Relaxed structures: Nd2O2S

Films of Nd2O2S with (10-11) faces were cut to different thicknesses. Each has the bulk's composition, and bare surfaces. The in-plane lattice was held at the bulk's, and all atoms relaxed.

The (10-11) surface of Nd2O2S (P-3m1), 9.0 Å film, spin-polarized, relaxed in PBEsol:
15
Lattice="7.7423 0 0 -0.9761 3.7633 0 0 0 21.3385" pbc="T T F"
Nd 0.577 2.158 6.745
O 2.454 2.645 7.629
O 1.114 0.289 7.724
S 5.893 1.529 7.737
Nd 3.261 0.846 8.748
Nd 6.377 3.662 9.58
O 1.706 0.443 10.459
S 3.838 3.004 10.669
O 6.945 1.802 10.879
Nd 1.298 2.345 11.759
Nd 5.391 1.398 12.591
S 2.758 0.716 13.601
O -0.205 1.955 13.615
O 5.222 3.363 13.71
Nd 0.332 0.086 14.593
